Relaxed structures: In6As5Sb

Biaxial strain was applied to In6As5Sb in the (11-20) plane. Positive strain is tensile. Indices refer to the conventional cell of the ordered crystal (P3m1). On the cubic axes of the simpler crystal in which As and Sb aren't told apart, (11-20) is of the type {110}. The atoms and the rest of the lattice relaxed, so that the only stress is the imposed one.

In6As5Sb (P3m1), -1.5% biaxial strain in the (11-20) plane, relaxed in PBEsol (VASP):
{"group": "Cm", "cell": {"a": 7.434, "b": 4.41, "c": 21.054, "beta": 90.0}, "sites": [["As", "2a", 0.165, 0.5, 0.334], ["As", "2a", 0.3314, 0, 0.1706], ["As", "2a", 0.3329, 0, 0.6605], ["As", "2a", 0.497, 0.5, 0.0073], ["As", "2a", 0.4988, 0.5, 0.4972], ["In", "2a", 0.0014, 0, 0.3728], ["In", "2a", 0.0029, 0, 0.8838], ["In", "2a", 0.1678, 0.5, 0.2097], ["In", "2a", 0.1693, 0.5, 0.6995], ["In", "2a", 0.3335, 0, 0.0464], ["In", "2a", 0.3352, 0, 0.5361], ["Sb", "2a", 0.1648, 0.5, 0.8321]]}

In6As5Sb (P3m1), -3% biaxial strain in the (11-20) plane, relaxed in PBEsol (VASP):
{"group": "Cm", "cell": {"a": 7.321, "b": 4.465, "c": 20.733, "beta": 90.0}, "sites": [["As", "2a", 0.1632, 0.5, 0.3345], ["As", "2a", 0.3286, 0, 0.1712], ["As", "2a", 0.3339, 0, 0.661], ["As", "2a", 0.4932, 0.5, 0.008], ["As", "2a", 0.4979, 0.5, 0.4977], ["In", "2a", 0.0031, 0, 0.3724], ["In", "2a", 0.0042, 0, 0.8834], ["In", "2a", 0.1686, 0.5, 0.2092], ["In", "2a", 0.174, 0.5, 0.699], ["In", "2a", 0.3333, 0, 0.046], ["In", "2a", 0.3379, 0, 0.5355], ["Sb", "2a", 0.162, 0.5, 0.8323]]}

In6As5Sb (P3m1), -4.5% biaxial strain in the (11-20) plane, relaxed in PBEsol (VASP):
{"group": "Cm", "cell": {"a": 7.207, "b": 4.526, "c": 20.412, "beta": 90.0}, "sites": [["As", "2a", 0.1615, 0.5, 0.335], ["As", "2a", 0.3257, 0, 0.1718], ["As", "2a", 0.336, 0, 0.6614], ["As", "2a", 0.4886, 0.5, 0.0087], ["As", "2a", 0.4966, 0.5, 0.4983], ["In", "2a", 0.0046, 0, 0.883], ["In", "2a", 0.0057, 0, 0.3718], ["In", "2a", 0.1698, 0.5, 0.2087], ["In", "2a", 0.1803, 0.5, 0.6983], ["In", "2a", 0.3328, 0, 0.0455], ["In", "2a", 0.3407, 0, 0.5349], ["Sb", "2a", 0.1577, 0.5, 0.8326]]}

In6As5Sb (P3m1), -4.5% biaxial strain in the (11-20) plane, other dimensions held, relaxed in PBEsol (VASP):
{"group": "Cm", "cell": {"a": 7.207, "b": 4.357, "c": 20.412, "beta": 90.0}, "sites": [["As", "2a", 0.1636, 0.5, 0.3345], ["As", "2a", 0.329, 0, 0.1714], ["As", "2a", 0.3356, 0, 0.6608], ["As", "2a", 0.4929, 0.5, 0.0083], ["As", "2a", 0.4978, 0.5, 0.4976], ["In", "2a", 0.0027, 0, 0.8839], ["In", "2a", 0.0033, 0, 0.3723], ["In", "2a", 0.1686, 0.5, 0.2093], ["In", "2a", 0.1754, 0.5, 0.6987], ["In", "2a", 0.3326, 0, 0.0461], ["In", "2a", 0.3374, 0, 0.5354], ["Sb", "2a", 0.1612, 0.5, 0.8317]]}
